Relaxed structures: LaYInGa

Films of LaYInGa with (110) faces were cut to different thicknesses. Each has the bulk's composition, and bare surfaces. The in-plane lattice was held at the bulk's, and all atoms relaxed.

LaYInGa (F-43m), relaxed in PBEsol:
{"group": "F-43m", "cell": {"a": 7.44}, "sites": [["Ga", "4d", 0.25, 0.25, 0.75], ["In", "4c", 0.25, 0.25, 0.25], ["La", "4a", 0, 0, 0], ["Y", "4b", 0, 0, 0.5]]}

LaYInGa (F-43m), relaxed in r2SCAN+SOC:
{"group": "F-43m", "cell": {"a": 7.543}, "sites": [["Ga", "4d", 0.25, 0.25, 0.75], ["In", "4c", 0.25, 0.25, 0.25], ["La", "4a", 0, 0, 0], ["Y", "4b", 0, 0, 0.5]]}

The (110) surface of LaYInGa (F-43m), 5.3 Å film, relaxed in r2SCAN:
8
Lattice="7.5447 0 0 0 5.3349 0 0 0 15.6305" pbc="T T F"
La 3.733 2.667 6.076
In 5.827 0 6.539
Y 0.051 2.667 6.573
Ga 1.706 0 6.764
Ga 5.478 2.667 8.867
Y 3.824 0 9.057
In 2.054 2.667 9.092
La 7.505 0 9.555

The (110) surface of LaYInGa (F-43m), 5.3 Å film, relaxed in PBEsol:
8
Lattice="7.44 0 0 0 5.2608 0 0 0 15.6305" pbc="T T F"
La 3.672 2.63 6.121
Y 0.049 2.63 6.519
In 5.714 0 6.601
Ga 1.724 0 6.805
Ga 5.444 2.63 8.826
In 1.994 2.63 9.029
Y 3.769 0 9.111
La 7.392 0 9.51

The (110) surface of LaYInGa (F-43m), 5.3 Å film, relaxed in r2SCAN+SOC:
8
Lattice="7.5428 0 0 0 5.3336 0 0 0 15.6305" pbc="T T F"
La 3.733 2.667 6.076
In 5.827 0 6.537
Y 0.051 2.667 6.575
Ga 1.704 0 6.761
Ga 5.476 2.667 8.869
Y 3.822 0 9.055
In 2.055 2.667 9.093
La 7.504 0 9.554

The (110) surface of LaYInGa (F-43m), 7.9 Å film, relaxed in r2SCAN:
12
Lattice="7.5447 0 0 0 5.3349 0 0 0 18.2609" pbc="T T F"
In 5.755 0 6.125
La 3.797 2.667 6.328
Y 7.469 2.667 6.645
Ga 1.905 0 6.668
Y 3.859 0 9.13
La 7.406 0 9.13
In 1.981 2.667 9.13
Ga 5.487 2.667 9.13
Ga 1.905 0 11.592
Y 7.469 2.667 11.616
La 3.797 2.667 11.933
In 5.755 0 12.136

The (110) surface of LaYInGa (F-43m), 7.9 Å film, relaxed in PBEsol:
12
Lattice="7.44 0 0 0 5.2608 0 0 0 18.2609" pbc="T T F"
In 5.612 0 6.24
La 3.698 2.63 6.324
Ga 1.932 0 6.724
Y 7.343 2.63 6.74
Y 3.859 0 9.13
La 7.357 0 9.13
In 2.014 2.63 9.13
Ga 5.4 2.63 9.13
Ga 1.932 0 11.537
Y 7.343 2.63 11.52
La 3.698 2.63 11.937
In 5.612 0 12.021

The (110) surface of LaYInGa (F-43m), 7.9 Å film, relaxed in r2SCAN+SOC:
12
Lattice="7.5428 0 0 0 5.3336 0 0 0 18.2609" pbc="T T F"
In 5.755 0 6.125
La 3.797 2.667 6.328
Y 7.467 2.667 6.643
Ga 1.903 0 6.667
Y 3.857 0 9.13
La 7.404 0 9.13
In 1.98 2.667 9.13
Ga 5.486 2.667 9.13
Ga 1.903 0 11.594
Y 7.467 2.667 11.618
La 3.797 2.667 11.933
In 5.755 0 12.136

The (110) surface of LaYInGa (F-43m), 10.5 Å film, relaxed in r2SCAN:
16
Lattice="7.5447 0 0 0 5.3349 0 0 0 20.8914" pbc="T T F"
Y 0.04 2.667 6.259
In 5.895 0 6.441
La 3.814 2.667 6.363
Ga 1.676 0 6.659
In 1.763 2.667 8.897
Ga 5.723 2.667 8.927
Y 3.777 0 9.089
La 7.491 0 9.415
La 3.719 2.667 11.477
Y 0.005 2.667 11.803
Ga 1.951 0 11.964
In 5.535 0 11.994
Ga 5.448 2.667 14.232
La 0.041 0 14.528
In 2.122 2.667 14.45
Y 3.813 0 14.633

The (110) surface of LaYInGa (F-43m), 10.5 Å film, relaxed in PBEsol:
16
Lattice="7.44 0 0 0 5.2608 0 0 0 20.8914" pbc="T T F"
Y 0.041 2.63 6.287
La 3.747 2.63 6.407
In 5.803 0 6.556
Ga 1.656 0 6.727
In 1.734 2.63 8.899
Ga 5.656 2.63 8.915
Y 3.723 0 9.133
La 7.4 0 9.45
La 3.68 2.63 11.442
Y 0.003 2.63 11.758
Ga 1.936 0 11.977
In 5.454 0 11.992
Ga 5.376 2.63 14.165
In 2.083 2.63 14.335
La 0.027 0 14.484
Y 3.761 0 14.604

The (110) surface of LaYInGa (F-43m), 10.5 Å film, relaxed in r2SCAN+SOC:
16
Lattice="7.5428 0 0 0 5.3336 0 0 0 20.8914" pbc="T T F"
Y 0.04 2.667 6.26
In 5.893 0 6.441
La 3.813 2.667 6.363
Ga 1.676 0 6.658
In 1.762 2.667 8.898
Ga 5.721 2.667 8.928
Y 3.776 0 9.087
La 7.489 0 9.414
La 3.718 2.667 11.477
Y 0.005 2.667 11.804
Ga 1.95 0 11.963
In 5.534 0 11.994
Ga 5.447 2.667 14.233
La 0.042 0 14.529
In 2.122 2.667 14.451
Y 3.811 0 14.631
